Relaxed structures: LuScTa2O8

A uniaxial stress strained LuScTa2O8 along [100]. Positive strain is tensile. Indices refer to the conventional cell of the ordered crystal (Cm). The atoms and the rest of the lattice relaxed, so that the only stress is the imposed one.

LuScTa2O8 (Cm), relaxed in PW91 (SIESTA):
{"group": "Cm", "cell": {"a": 13.223, "b": 3.946, "c": 6.982, "beta": 106.81}, "sites": [["Lu", "2a", 0.3047, 0.5, 0.2067], ["O", "2a", 0.0528, 0, 0.8669], ["O", "2a", 0.124, 0.5, 0.1989], ["O", "2a", 0.1372, 0, 0.4897], ["O", "2a", 0.242, 0, 0.1375], ["O", "2a", 0.2503, 0.5, 0.8467], ["O", "2a", 0.3708, 0.5, 0.5194], ["O", "2a", 0.3716, 0, 0.8098], ["O", "2a", 0.4501, 0.5, 0.129], ["Sc", "2a", 0.1949, 0, 0.7906], ["Ta", "2a", 0.1011, 0, 0.2133], ["Ta", "2a", 0.4004, 0.5, 0.7917]]}

LuScTa2O8 (Cm), -1% uniaxial strain along [100], relaxed in r2SCAN (VASP):
{"group": "Cm", "cell": {"a": 13.013, "b": 3.944, "c": 6.96, "beta": 106.71}, "sites": [["Lu", "2a", 0.3042, 0.5, 0.2073], ["O", "2a", 0.0534, 0, 0.8688], ["O", "2a", 0.1237, 0.5, 0.1989], ["O", "2a", 0.1377, 0, 0.4889], ["O", "2a", 0.2431, 0, 0.138], ["O", "2a", 0.2496, 0.5, 0.8476], ["O", "2a", 0.3703, 0.5, 0.5197], ["O", "2a", 0.3717, 0, 0.8089], ["O", "2a", 0.4494, 0.5, 0.1266], ["Sc", "2a", 0.1956, 0, 0.7906], ["Ta", "2a", 0.1017, 0, 0.2131], ["Ta", "2a", 0.3996, 0.5, 0.7916]]}

LuScTa2O8 (Cm), -1% uniaxial strain along [100], relaxed in PBE (VASP):
{"group": "Cm", "cell": {"a": 13.098, "b": 3.968, "c": 7.007, "beta": 106.64}, "sites": [["Lu", "2a", 0.3041, 0.5, 0.2078], ["O", "2a", 0.0536, 0, 0.8682], ["O", "2a", 0.1234, 0.5, 0.2004], ["O", "2a", 0.1371, 0, 0.4893], ["O", "2a", 0.2432, 0, 0.1393], ["O", "2a", 0.2495, 0.5, 0.8463], ["O", "2a", 0.3708, 0.5, 0.5197], ["O", "2a", 0.3719, 0, 0.8078], ["O", "2a", 0.4494, 0.5, 0.127], ["Sc", "2a", 0.1956, 0, 0.7894], ["Ta", "2a", 0.1015, 0, 0.2135], ["Ta", "2a", 0.3999, 0.5, 0.7914]]}

LuScTa2O8 (Cm), -1% uniaxial strain along [100], relaxed in PW91 (SIESTA):
{"group": "Cm", "cell": {"a": 13.09, "b": 3.958, "c": 6.996, "beta": 106.63}, "sites": [["Lu", "2a", 0.3044, 0.5, 0.2078], ["O", "2a", 0.0536, 0, 0.868], ["O", "2a", 0.1234, 0.5, 0.2001], ["O", "2a", 0.1369, 0, 0.4897], ["O", "2a", 0.243, 0, 0.1385], ["O", "2a", 0.2496, 0.5, 0.8465], ["O", "2a", 0.3711, 0.5, 0.5193], ["O", "2a", 0.3718, 0, 0.8082], ["O", "2a", 0.4495, 0.5, 0.1269], ["Sc", "2a", 0.1953, 0, 0.7898], ["Ta", "2a", 0.1014, 0, 0.2142], ["Ta", "2a", 0.4001, 0.5, 0.7909]]}

LuScTa2O8 (Cm), -2% uniaxial strain along [100], relaxed in r2SCAN (VASP):
{"group": "Cm", "cell": {"a": 12.882, "b": 3.956, "c": 6.972, "beta": 106.5}, "sites": [["Lu", "2a", 0.3037, 0.5, 0.2087], ["O", "2a", 0.0543, 0, 0.8701], ["O", "2a", 0.1228, 0.5, 0.1999], ["O", "2a", 0.1377, 0, 0.4889], ["O", "2a", 0.244, 0, 0.139], ["O", "2a", 0.2489, 0.5, 0.8473], ["O", "2a", 0.3709, 0.5, 0.5198], ["O", "2a", 0.3721, 0, 0.8074], ["O", "2a", 0.4485, 0.5, 0.1246], ["Sc", "2a", 0.1961, 0, 0.7898], ["Ta", "2a", 0.1018, 0, 0.2138], ["Ta", "2a", 0.3994, 0.5, 0.7909]]}

LuScTa2O8 (Cm), -2% uniaxial strain along [100], relaxed in PBE (VASP):
{"group": "Cm", "cell": {"a": 12.966, "b": 3.979, "c": 7.024, "beta": 106.48}, "sites": [["Lu", "2a", 0.3039, 0.5, 0.2093], ["O", "2a", 0.0544, 0, 0.8694], ["O", "2a", 0.1227, 0.5, 0.2015], ["O", "2a", 0.1369, 0, 0.4891], ["O", "2a", 0.2442, 0, 0.1405], ["O", "2a", 0.2486, 0.5, 0.8459], ["O", "2a", 0.3712, 0.5, 0.5199], ["O", "2a", 0.3721, 0, 0.8063], ["O", "2a", 0.4487, 0.5, 0.1248], ["Sc", "2a", 0.1958, 0, 0.7883], ["Ta", "2a", 0.1018, 0, 0.2143], ["Ta", "2a", 0.3995, 0.5, 0.7906]]}

LuScTa2O8 (Cm), -2% uniaxial strain along [100], relaxed in PW91 (SIESTA):
{"group": "Cm", "cell": {"a": 12.958, "b": 3.969, "c": 7.012, "beta": 106.45}, "sites": [["Lu", "2a", 0.3041, 0.5, 0.2093], ["O", "2a", 0.0544, 0, 0.8692], ["O", "2a", 0.1226, 0.5, 0.2012], ["O", "2a", 0.1367, 0, 0.4896], ["O", "2a", 0.244, 0, 0.1397], ["O", "2a", 0.2488, 0.5, 0.8461], ["O", "2a", 0.3715, 0.5, 0.5194], ["O", "2a", 0.372, 0, 0.8067], ["O", "2a", 0.4487, 0.5, 0.1248], ["Sc", "2a", 0.1957, 0, 0.7888], ["Ta", "2a", 0.1016, 0, 0.215], ["Ta", "2a", 0.3998, 0.5, 0.7901]]}

LuScTa2O8 (Cm), -3% uniaxial strain along [100], relaxed in r2SCAN (VASP):
{"group": "Cm", "cell": {"a": 12.75, "b": 3.968, "c": 6.985, "beta": 106.29}, "sites": [["Lu", "2a", 0.3032, 0.5, 0.2102], ["O", "2a", 0.0552, 0, 0.8716], ["O", "2a", 0.1217, 0.5, 0.2009], ["O", "2a", 0.1375, 0, 0.4888], ["O", "2a", 0.245, 0, 0.1401], ["O", "2a", 0.248, 0.5, 0.8467], ["O", "2a", 0.3716, 0.5, 0.5198], ["O", "2a", 0.3727, 0, 0.8059], ["O", "2a", 0.4476, 0.5, 0.1224], ["Sc", "2a", 0.1965, 0, 0.7888], ["Ta", "2a", 0.1018, 0, 0.2145], ["Ta", "2a", 0.3992, 0.5, 0.7901]]}

LuScTa2O8 (Cm), -3% uniaxial strain along [100], relaxed in PBE (VASP):
{"group": "Cm", "cell": {"a": 12.834, "b": 3.991, "c": 7.043, "beta": 106.34}, "sites": [["Lu", "2a", 0.3038, 0.5, 0.2111], ["O", "2a", 0.0552, 0, 0.8709], ["O", "2a", 0.1219, 0.5, 0.2025], ["O", "2a", 0.1366, 0, 0.4888], ["O", "2a", 0.2454, 0, 0.1421], ["O", "2a", 0.2477, 0.5, 0.8452], ["O", "2a", 0.3718, 0.5, 0.5202], ["O", "2a", 0.3724, 0, 0.8049], ["O", "2a", 0.4479, 0.5, 0.1224], ["Sc", "2a", 0.196, 0, 0.7869], ["Ta", "2a", 0.1021, 0, 0.215], ["Ta", "2a", 0.3992, 0.5, 0.7899]]}

LuScTa2O8 (Cm), -3% uniaxial strain along [100], relaxed in PW91 (SIESTA):
{"group": "Cm", "cell": {"a": 12.826, "b": 3.981, "c": 7.028, "beta": 106.28}, "sites": [["Lu", "2a", 0.304, 0.5, 0.2112], ["O", "2a", 0.0552, 0, 0.8708], ["O", "2a", 0.1217, 0.5, 0.2021], ["O", "2a", 0.1366, 0, 0.4892], ["O", "2a", 0.2451, 0, 0.1412], ["O", "2a", 0.2478, 0.5, 0.8455], ["O", "2a", 0.3722, 0.5, 0.5198], ["O", "2a", 0.3724, 0, 0.8053], ["O", "2a", 0.4478, 0.5, 0.1226], ["Sc", "2a", 0.196, 0, 0.7874], ["Ta", "2a", 0.1018, 0, 0.2155], ["Ta", "2a", 0.3994, 0.5, 0.7896]]}

LuScTa2O8 (Cm), -3% uniaxial strain along [100], other dimensions held, relaxed in r2SCAN (VASP):
{"group": "Cm", "cell": {"a": 12.75, "b": 3.932, "c": 6.929, "beta": 106.39}, "sites": [["Lu", "2a", 0.3033, 0.5, 0.2099], ["O", "2a", 0.0551, 0, 0.8721], ["O", "2a", 0.1218, 0.5, 0.2001], ["O", "2a", 0.1371, 0, 0.49], ["O", "2a", 0.2446, 0, 0.1392], ["O", "2a", 0.2479, 0.5, 0.8463], ["O", "2a", 0.3724, 0, 0.8065], ["O", "2a", 0.3738, 0.5, 0.5189], ["O", "2a", 0.4473, 0.5, 0.1229], ["Sc", "2a", 0.1961, 0, 0.7899], ["Ta", "2a", 0.1013, 0, 0.2139], ["Ta", "2a", 0.3993, 0.5, 0.7905]]}

LuScTa2O8 (Cm), -3% uniaxial strain along [100], other dimensions held, relaxed in PBE (VASP):
{"group": "Cm", "cell": {"a": 12.834, "b": 3.956, "c": 6.975, "beta": 106.33}, "sites": [["Lu", "2a", 0.3036, 0.5, 0.2103], ["O", "2a", 0.0553, 0, 0.8715], ["O", "2a", 0.1217, 0.5, 0.2017], ["O", "2a", 0.1362, 0, 0.4902], ["O", "2a", 0.2448, 0, 0.1406], ["O", "2a", 0.2477, 0.5, 0.845], ["O", "2a", 0.3725, 0, 0.8056], ["O", "2a", 0.374, 0.5, 0.5189], ["O", "2a", 0.4475, 0.5, 0.1231], ["Sc", "2a", 0.1959, 0, 0.7885], ["Ta", "2a", 0.1014, 0, 0.2143], ["Ta", "2a", 0.3995, 0.5, 0.7903]]}

LuScTa2O8 (Cm), -3% uniaxial strain along [100], other dimensions held, relaxed in PW91 (SIESTA):
{"group": "Cm", "cell": {"a": 12.826, "b": 3.946, "c": 6.965, "beta": 106.32}, "sites": [["Lu", "2a", 0.3039, 0.5, 0.2105], ["O", "2a", 0.0552, 0, 0.8714], ["O", "2a", 0.1216, 0.5, 0.2012], ["O", "2a", 0.1361, 0, 0.4905], ["O", "2a", 0.2446, 0, 0.1399], ["O", "2a", 0.2478, 0.5, 0.8452], ["O", "2a", 0.3723, 0, 0.806], ["O", "2a", 0.3745, 0.5, 0.5186], ["O", "2a", 0.4474, 0.5, 0.1231], ["Sc", "2a", 0.1957, 0, 0.7888], ["Ta", "2a", 0.1012, 0, 0.2147], ["Ta", "2a", 0.3997, 0.5, 0.7899]]}
